Pd2AgSb (P4/mmm)

This crystal was derived from Pd2AgSn (P4/mmm) by replacing Sn by Sb.

We optimised the atoms and lattice with plane-wave PBEsol in our DFT code, keeping the symmetry. We then ran the hybrid HSE06 (VASP) on the result. For comparison we relaxed it with the machine-learned potential MACE-MPA-0 and r2SCAN (VASP).

Computing times, on virtual CPUs of a shared AMD EPYC server
Method | k-points | One run
PBEsol (our DFT code) | 10×10×11 | 32 s on 1 CPU
r2SCAN (VASP) | 10×10×11 | not given
HSE06 (VASP) | 8×8×10 | not given
RPA@r2SCAN (VASP) | n/a | not given
MACE-MPA-0 | n/a | under 1 s on 1 CPU
PBEsol+DMFT (w2dynamics) | 16×12×12 | not given
One run is the wall time to compute the 4-atom cell from scratch, at fixed geometry with those k-points, plus any analysis of its bands, orbitals and charges, which differs between methods. HSE06 (VASP) takes its exact exchange from every second k-point along each axis. The RPA's time for a cell covers about twenty starts of its program, on the primitive cell and several k-meshes, which count as one run. DMFT's k-points and times are for primitive cells, which can have fewer atoms, and one run covers its bands and all the iterations of its loop.

The Fermi velocity is from interpolated bands, which at times puts it 10 to 20% too low. HSE06 tends to make a metal's bands too wide and its moments too large, so a GGA is often nearer to measurement. The density of states is a broadened average over interpolated bands, and can be 20% or more from the value at the Fermi level itself.

Tetragonal, P4/mmm (No. 123), with a = 4.477 Å, c = 3.337 Å
Pd 2e (0, 1/2, 1/2)
Ag 1a (0, 0, 0)
Sb 1c (1/2, 1/2, 0)

Property | Method and value
Formation energy (eV/atom) | PBEsol gives −0.254, MACE-MPA-0 gives −0.264, r2SCAN gives −0.246
Volume per atom (Å³) | PBEsol gives 16.72, MACE-MPA-0 gives 17.62, r2SCAN gives 17.28
Bulk modulus (GPa) | PBEsol gives 140, MACE-MPA-0 gives 110
Density of states at E_F (states/eV per atom) | PBEsol gives 0.46, HSE06 gives 0.31, r2SCAN gives 0.34
Shear modulus (GPa) | PBEsol gives 23, MACE-MPA-0 gives 22
Debye temperature from elasticity (K) | PBEsol gives 190, MACE-MPA-0 gives 188
Highest phonon at Γ (cm⁻¹) | PBEsol gives 182, MACE-MPA-0 gives 155, r2SCAN gives 173
Mean Fermi velocity (10⁵ m/s) | PBEsol gives 6.4, HSE06 gives 9.0, r2SCAN gives 7.3

It has no band gap in PBEsol. It has none in HSE06 either. r2SCAN in the program GPAW has no result, as it relaxes the parent to another structure. The hybrid HISS in our DFT code has no result, as it relaxes the parent to another structure. Dynamical mean-field theory (PBEsol+DMFT in w2dynamics; U = 5.1 eV and J = 0.7 eV on Pd d; a static U of 2 eV on Sb p) describes the paramagnet at 600 K. Such results depend on U and J, and some true Mott insulators stay metals. The paramagnet is a Fermi liquid. It has a mass enhancement of 1.0 and no large unscreened d moment.

At 0 K, PBEsol finds a vibration that is very soft or unstable. The RPA's numerical error is about 5 meV per atom in a crystal with a clear gap and 15 in one without, or at times three times that, so it doesn't resolve smaller differences. In RPA@r2SCAN (VASP), at the PBEsol geometry and so with some strain energy, this crystal's formation energy from the elements is −0.294 eV/atom.